Relaxed structures: C6H16Al2Cl4N2

A uniaxial stress strained C6H16Al2Cl4N2 along [010]. Positive strain is tensile. Indices refer to the conventional cell of the ordered crystal (P-1). The atoms and the rest of the lattice relaxed, so that the only stress is the imposed one.

C6H16Al2Cl4N2 (P-1), relaxed in HSE06+D3 (VASP):
{"group": "P-1", "cell": {"a": 6.746, "b": 7.323, "c": 8.081, "alpha": 91.31, "beta": 112.02, "gamma": 109.94}, "sites": [["Al", "2i", 0.4329, 0.1352, 0.9035], ["C", "2i", 0.0292, 0.2716, 0.4001], ["C", "2i", 0.1315, 0.7202, 0.7873], ["C", "2i", 0.4731, 0.8177, 0.7185], ["Cl", "2i", 0.1385, 0.1948, 0.8785], ["Cl", "2i", 0.3874, 0.6872, 0.2366], ["H", "2i", 0.015, 0.6832, 0.4934], ["H", "2i", 0.0318, 0.1241, 0.4113], ["H", "2i", 0.0687, 0.7527, 0.8863], ["H", "2i", 0.1302, 0.5708, 0.7944], ["H", "2i", 0.2046, 0.3711, 0.4272], ["H", "2i", 0.3439, 0.091, 0.2321], ["H", "2i", 0.3862, 0.8484, 0.5848], ["H", "2i", 0.4543, 0.6633, 0.7057], ["N", "2i", 0.3763, 0.8593, 0.8458]]}

C6H16Al2Cl4N2 (P-1), -1% uniaxial strain along [010], relaxed in HSE06+D3 (VASP):
{"group": "P-1", "cell": {"a": 6.765, "b": 7.253, "c": 8.138, "alpha": 91.09, "beta": 112.57, "gamma": 109.76}, "sites": [["Al", "2i", 0.4328, 0.1365, 0.9031], ["C", "2i", 0.0343, 0.2712, 0.3967], ["C", "2i", 0.1283, 0.7201, 0.79], ["C", "2i", 0.4659, 0.8123, 0.7194], ["Cl", "2i", 0.1404, 0.199, 0.8788], ["Cl", "2i", 0.3905, 0.6887, 0.2388], ["H", "2i", 0.0056, 0.6794, 0.4966], ["H", "2i", 0.0339, 0.1214, 0.4088], ["H", "2i", 0.0686, 0.7554, 0.8891], ["H", "2i", 0.1249, 0.5687, 0.7977], ["H", "2i", 0.2098, 0.3682, 0.422], ["H", "2i", 0.3508, 0.098, 0.2321], ["H", "2i", 0.3782, 0.8439, 0.5862], ["H", "2i", 0.4445, 0.6558, 0.7069], ["N", "2i", 0.3733, 0.8575, 0.847]]}

C6H16Al2Cl4N2 (P-1), -1% uniaxial strain along [010], relaxed in rVV10 (our DFT code):
{"group": "P-1", "cell": {"a": 6.658, "b": 7.144, "c": 8.034, "alpha": 91.76, "beta": 111.44, "gamma": 109.38}, "sites": [["Al", "2i", 0.4331, 0.1424, 0.9051], ["C", "2i", 0.0348, 0.2689, 0.4049], ["C", "2i", 0.1262, 0.7158, 0.782], ["C", "2i", 0.4759, 0.816, 0.7109], ["Cl", "2i", 0.1319, 0.2035, 0.8832], ["Cl", "2i", 0.3813, 0.6727, 0.235], ["H", "2i", 0.0111, 0.6879, 0.4858], ["H", "2i", 0.0358, 0.1157, 0.4106], ["H", "2i", 0.0632, 0.7477, 0.8843], ["H", "2i", 0.1246, 0.5615, 0.7847], ["H", "2i", 0.2129, 0.3703, 0.4334], ["H", "2i", 0.3389, 0.0909, 0.2388], ["H", "2i", 0.3881, 0.85, 0.5775], ["H", "2i", 0.4564, 0.6567, 0.696], ["N", "2i", 0.3765, 0.858, 0.8424]]}

C6H16Al2Cl4N2 (P-1), -1% uniaxial strain along [010], relaxed in r2SCAN+D3(BJ) (our DFT code):
{"group": "P-1", "cell": {"a": 6.718, "b": 7.198, "c": 8.069, "alpha": 91.02, "beta": 112.34, "gamma": 110.29}, "sites": [["Al", "2i", 0.4345, 0.1383, 0.9035], ["C", "2i", 0.0378, 0.2736, 0.4016], ["C", "2i", 0.1231, 0.7171, 0.7872], ["C", "2i", 0.4652, 0.8116, 0.7151], ["Cl", "2i", 0.1382, 0.1979, 0.8793], ["Cl", "2i", 0.3817, 0.6833, 0.237], ["H", "2i", 0.0019, 0.6735, 0.492], ["H", "2i", 0.0314, 0.1212, 0.4143], ["H", "2i", 0.0629, 0.754, 0.8865], ["H", "2i", 0.1184, 0.5644, 0.7955], ["H", "2i", 0.2163, 0.3686, 0.4272], ["H", "2i", 0.3494, 0.0984, 0.2356], ["H", "2i", 0.3776, 0.8452, 0.582], ["H", "2i", 0.4401, 0.653, 0.7011], ["N", "2i", 0.3726, 0.8569, 0.8453]]}

C6H16Al2Cl4N2 (P-1), -0.5% uniaxial strain along [010], relaxed in HSE06+D3 (VASP):
{"group": "P-1", "cell": {"a": 6.762, "b": 7.29, "c": 8.119, "alpha": 91.13, "beta": 112.47, "gamma": 110.01}, "sites": [["Al", "2i", 0.4333, 0.1358, 0.9031], ["C", "2i", 0.0345, 0.2717, 0.3983], ["C", "2i", 0.1278, 0.7201, 0.789], ["C", "2i", 0.467, 0.8135, 0.7193], ["Cl", "2i", 0.141, 0.198, 0.8787], ["Cl", "2i", 0.3886, 0.6889, 0.2383], ["H", "2i", 0.007, 0.6807, 0.4952], ["H", "2i", 0.0352, 0.123, 0.41], ["H", "2i", 0.0674, 0.7548, 0.888], ["H", "2i", 0.1244, 0.5695, 0.7966], ["H", "2i", 0.2101, 0.3701, 0.4245], ["H", "2i", 0.3496, 0.0957, 0.2321], ["H", "2i", 0.3791, 0.8436, 0.5855], ["H", "2i", 0.4468, 0.658, 0.7075], ["N", "2i", 0.3733, 0.8579, 0.8465]]}

C6H16Al2Cl4N2 (P-1), -0.5% uniaxial strain along [010], relaxed in rVV10 (our DFT code):
{"group": "P-1", "cell": {"a": 6.666, "b": 7.18, "c": 8.027, "alpha": 91.56, "beta": 111.77, "gamma": 109.72}, "sites": [["Al", "2i", 0.4314, 0.1407, 0.9044], ["C", "2i", 0.0374, 0.2731, 0.4068], ["C", "2i", 0.1251, 0.7141, 0.7815], ["C", "2i", 0.4749, 0.8169, 0.7108], ["Cl", "2i", 0.1287, 0.1988, 0.881], ["Cl", "2i", 0.3825, 0.6729, 0.2348], ["H", "2i", 0.0084, 0.6836, 0.4842], ["H", "2i", 0.0392, 0.1211, 0.414], ["H", "2i", 0.062, 0.7456, 0.8833], ["H", "2i", 0.1245, 0.5608, 0.7855], ["H", "2i", 0.2159, 0.3753, 0.4355], ["H", "2i", 0.3397, 0.0883, 0.2391], ["H", "2i", 0.3851, 0.8487, 0.5763], ["H", "2i", 0.4571, 0.6587, 0.6971], ["N", "2i", 0.3758, 0.8578, 0.8421]]}

C6H16Al2Cl4N2 (P-1), -0.5% uniaxial strain along [010], relaxed in r2SCAN+D3(BJ) (our DFT code):
{"group": "P-1", "cell": {"a": 6.711, "b": 7.234, "c": 8.061, "alpha": 91.03, "beta": 112.25, "gamma": 110.35}, "sites": [["Al", "2i", 0.4344, 0.1374, 0.9031], ["C", "2i", 0.0372, 0.2739, 0.4017], ["C", "2i", 0.1236, 0.7176, 0.7874], ["C", "2i", 0.4666, 0.8124, 0.7155], ["Cl", "2i", 0.138, 0.1971, 0.8784], ["Cl", "2i", 0.3811, 0.6844, 0.2372], ["H", "2i", 0.0033, 0.6738, 0.4921], ["H", "2i", 0.0316, 0.1226, 0.4147], ["H", "2i", 0.0628, 0.7542, 0.8865], ["H", "2i", 0.1195, 0.5658, 0.7961], ["H", "2i", 0.2158, 0.3692, 0.4275], ["H", "2i", 0.3479, 0.0975, 0.235], ["H", "2i", 0.3791, 0.8454, 0.5822], ["H", "2i", 0.442, 0.6546, 0.702], ["N", "2i", 0.3731, 0.8574, 0.8455]]}

C6H16Al2Cl4N2 (P-1), +0.5% uniaxial strain along [010], relaxed in HSE06+D3 (VASP):
{"group": "P-1", "cell": {"a": 6.742, "b": 7.364, "c": 8.087, "alpha": 91.36, "beta": 112.1, "gamma": 110.16}, "sites": [["Al", "2i", 0.4326, 0.1341, 0.9032], ["C", "2i", 0.0312, 0.2729, 0.4008], ["C", "2i", 0.1304, 0.7198, 0.7868], ["C", "2i", 0.4729, 0.818, 0.7189], ["Cl", "2i", 0.138, 0.193, 0.8778], ["Cl", "2i", 0.387, 0.6885, 0.2363], ["H", "2i", 0.0131, 0.6826, 0.4928], ["H", "2i", 0.0341, 0.1264, 0.4116], ["H", "2i", 0.0674, 0.7517, 0.8858], ["H", "2i", 0.1293, 0.5712, 0.7938], ["H", "2i", 0.207, 0.3729, 0.4282], ["H", "2i", 0.3436, 0.0901, 0.2315], ["H", "2i", 0.3856, 0.8473, 0.5849], ["H", "2i", 0.4546, 0.6644, 0.7066], ["N", "2i", 0.3757, 0.8593, 0.8457]]}

C6H16Al2Cl4N2 (P-1), +0.5% uniaxial strain along [010], relaxed in rVV10 (our DFT code):
{"group": "P-1", "cell": {"a": 6.649, "b": 7.253, "c": 8.013, "alpha": 91.45, "beta": 111.46, "gamma": 109.84}, "sites": [["Al", "2i", 0.4314, 0.1385, 0.9025], ["C", "2i", 0.035, 0.2737, 0.4053], ["C", "2i", 0.1262, 0.7152, 0.7837], ["C", "2i", 0.4779, 0.8166, 0.7131], ["Cl", "2i", 0.1283, 0.1968, 0.8778], ["Cl", "2i", 0.3819, 0.6776, 0.2381], ["H", "2i", 0.0118, 0.6818, 0.4866], ["H", "2i", 0.0361, 0.1231, 0.4146], ["H", "2i", 0.0618, 0.7472, 0.8848], ["H", "2i", 0.1263, 0.5637, 0.7896], ["H", "2i", 0.214, 0.3742, 0.4334], ["H", "2i", 0.3364, 0.0897, 0.2368], ["H", "2i", 0.3894, 0.8477, 0.5783], ["H", "2i", 0.4597, 0.6598, 0.7006], ["N", "2i", 0.377, 0.8581, 0.8435]]}

C6H16Al2Cl4N2 (P-1), +0.5% uniaxial strain along [010], relaxed in r2SCAN+D3(BJ) (our DFT code):
{"group": "P-1", "cell": {"a": 6.691, "b": 7.307, "c": 8.031, "alpha": 91.2, "beta": 111.93, "gamma": 110.46}, "sites": [["Al", "2i", 0.4334, 0.1357, 0.903], ["C", "2i", 0.0342, 0.2756, 0.4041], ["C", "2i", 0.1264, 0.7171, 0.7855], ["C", "2i", 0.4729, 0.8172, 0.7156], ["Cl", "2i", 0.1351, 0.1929, 0.8773], ["Cl", "2i", 0.3799, 0.6838, 0.2353], ["H", "2i", 0.0104, 0.6767, 0.49], ["H", "2i", 0.0329, 0.1268, 0.4162], ["H", "2i", 0.0629, 0.7507, 0.8845], ["H", "2i", 0.1251, 0.5676, 0.7938], ["H", "2i", 0.2125, 0.3741, 0.4312], ["H", "2i", 0.3417, 0.0911, 0.234], ["H", "2i", 0.3857, 0.8488, 0.5818], ["H", "2i", 0.4513, 0.6616, 0.7022], ["N", "2i", 0.3755, 0.8589, 0.8448]]}

C6H16Al2Cl4N2 (P-1), +1% uniaxial strain along [010], relaxed in HSE06+D3 (VASP):
{"group": "P-1", "cell": {"a": 6.758, "b": 7.4, "c": 8.089, "alpha": 91.07, "beta": 112.27, "gamma": 110.32}, "sites": [["Al", "2i", 0.4317, 0.1328, 0.9021], ["C", "2i", 0.0323, 0.2745, 0.3989], ["C", "2i", 0.1302, 0.7201, 0.7893], ["C", "2i", 0.4706, 0.8172, 0.7193], ["Cl", "2i", 0.1375, 0.1913, 0.8764], ["Cl", "2i", 0.389, 0.6912, 0.2386], ["H", "2i", 0.0098, 0.6781, 0.4948], ["H", "2i", 0.0334, 0.1283, 0.4122], ["H", "2i", 0.0683, 0.7533, 0.8881], ["H", "2i", 0.1291, 0.5724, 0.7983], ["H", "2i", 0.2081, 0.3723, 0.4246], ["H", "2i", 0.3461, 0.0913, 0.2321], ["H", "2i", 0.3822, 0.8459, 0.585], ["H", "2i", 0.4519, 0.6642, 0.708], ["N", "2i", 0.3752, 0.8592, 0.8466]]}

C6H16Al2Cl4N2 (P-1), +1% uniaxial strain along [010], relaxed in rVV10 (our DFT code):
{"group": "P-1", "cell": {"a": 6.655, "b": 7.288, "c": 8.014, "alpha": 91.38, "beta": 111.63, "gamma": 110.19}, "sites": [["Al", "2i", 0.4323, 0.1382, 0.9026], ["C", "2i", 0.0388, 0.2734, 0.4059], ["C", "2i", 0.1233, 0.7156, 0.7832], ["C", "2i", 0.475, 0.8166, 0.7126], ["Cl", "2i", 0.1307, 0.1977, 0.8781], ["Cl", "2i", 0.3803, 0.6791, 0.2381], ["H", "2i", 0.0068, 0.6821, 0.4856], ["H", "2i", 0.0388, 0.1232, 0.4147], ["H", "2i", 0.0598, 0.7475, 0.8847], ["H", "2i", 0.1222, 0.5645, 0.7886], ["H", "2i", 0.2185, 0.3737, 0.434], ["H", "2i", 0.3386, 0.0897, 0.2373], ["H", "2i", 0.3861, 0.8473, 0.5775], ["H", "2i", 0.4558, 0.6603, 0.6999], ["N", "2i", 0.3751, 0.8582, 0.8431]]}

C6H16Al2Cl4N2 (P-1), +1% uniaxial strain along [010], relaxed in r2SCAN+D3(BJ) (our DFT code):
{"group": "P-1", "cell": {"a": 6.707, "b": 7.343, "c": 8.03, "alpha": 91.0, "beta": 112.09, "gamma": 110.77}, "sites": [["Al", "2i", 0.4331, 0.1347, 0.9025], ["C", "2i", 0.0362, 0.2769, 0.4037], ["C", "2i", 0.1249, 0.7172, 0.7865], ["C", "2i", 0.4702, 0.817, 0.7155], ["Cl", "2i", 0.1357, 0.1917, 0.877], ["Cl", "2i", 0.3806, 0.6857, 0.2367], ["H", "2i", 0.0069, 0.6736, 0.4905], ["H", "2i", 0.0332, 0.1285, 0.4173], ["H", "2i", 0.0622, 0.7514, 0.8853], ["H", "2i", 0.1232, 0.5683, 0.7959], ["H", "2i", 0.2149, 0.3741, 0.4301], ["H", "2i", 0.344, 0.0916, 0.2345], ["H", "2i", 0.3825, 0.8484, 0.5815], ["H", "2i", 0.4476, 0.6619, 0.7022], ["N", "2i", 0.3743, 0.8589, 0.845]]}

C6H16Al2Cl4N2 (P-1), +1% uniaxial strain along [010], other dimensions held, relaxed in HSE06+D3 (VASP):
{"group": "P-1", "cell": {"a": 6.76, "b": 7.4, "c": 8.086, "alpha": 91.16, "beta": 112.04, "gamma": 110.24}, "sites": [["Al", "2i", 0.4326, 0.1331, 0.9024], ["C", "2i", 0.0303, 0.2732, 0.3984], ["C", "2i", 0.1309, 0.7213, 0.7897], ["C", "2i", 0.4713, 0.817, 0.7197], ["Cl", "2i", 0.1393, 0.1926, 0.8773], ["Cl", "2i", 0.3883, 0.6913, 0.2387], ["H", "2i", 0.0121, 0.6788, 0.4957], ["H", "2i", 0.031, 0.1269, 0.412], ["H", "2i", 0.0687, 0.7552, 0.8882], ["H", "2i", 0.1292, 0.5735, 0.7989], ["H", "2i", 0.206, 0.3703, 0.4239], ["H", "2i", 0.3457, 0.0924, 0.2316], ["H", "2i", 0.3842, 0.8463, 0.5856], ["H", "2i", 0.4519, 0.6639, 0.7079], ["N", "2i", 0.3755, 0.8595, 0.8468]]}

C6H16Al2Cl4N2 (P-1), +1% uniaxial strain along [010], other dimensions held, relaxed in rVV10 (our DFT code):
{"group": "P-1", "cell": {"a": 6.659, "b": 7.289, "c": 8.018, "alpha": 91.45, "beta": 111.46, "gamma": 109.89}, "sites": [["Al", "2i", 0.4325, 0.1388, 0.9032], ["C", "2i", 0.0354, 0.2708, 0.4056], ["C", "2i", 0.1257, 0.717, 0.7829], ["C", "2i", 0.4771, 0.8185, 0.7125], ["Cl", "2i", 0.1311, 0.1985, 0.8793], ["Cl", "2i", 0.3801, 0.6781, 0.237], ["H", "2i", 0.0114, 0.6863, 0.4859], ["H", "2i", 0.0368, 0.1209, 0.4136], ["H", "2i", 0.0615, 0.7481, 0.8843], ["H", "2i", 0.1253, 0.5661, 0.7876], ["H", "2i", 0.2142, 0.3714, 0.4342], ["H", "2i", 0.3372, 0.0886, 0.2371], ["H", "2i", 0.3892, 0.8504, 0.5781], ["H", "2i", 0.4582, 0.6623, 0.699], ["N", "2i", 0.3764, 0.8592, 0.8431]]}

C6H16Al2Cl4N2 (P-1), +1% uniaxial strain along [010], other dimensions held, relaxed in r2SCAN+D3(BJ) (our DFT code):
{"group": "P-1", "cell": {"a": 6.71, "b": 7.344, "c": 8.035, "alpha": 91.09, "beta": 111.85, "gamma": 110.61}, "sites": [["Al", "2i", 0.4336, 0.1347, 0.9026], ["C", "2i", 0.0336, 0.2759, 0.4022], ["C", "2i", 0.1263, 0.7181, 0.7876], ["C", "2i", 0.471, 0.8161, 0.7162], ["Cl", "2i", 0.1365, 0.1919, 0.8773], ["Cl", "2i", 0.3804, 0.6865, 0.2369], ["H", "2i", 0.0092, 0.6735, 0.4923], ["H", "2i", 0.0299, 0.1274, 0.4162], ["H", "2i", 0.0634, 0.7531, 0.8862], ["H", "2i", 0.1244, 0.5692, 0.7973], ["H", "2i", 0.2119, 0.3719, 0.428], ["H", "2i", 0.3439, 0.0931, 0.2343], ["H", "2i", 0.3839, 0.8474, 0.5825], ["H", "2i", 0.4484, 0.661, 0.7033], ["N", "2i", 0.375, 0.8588, 0.8456]]}
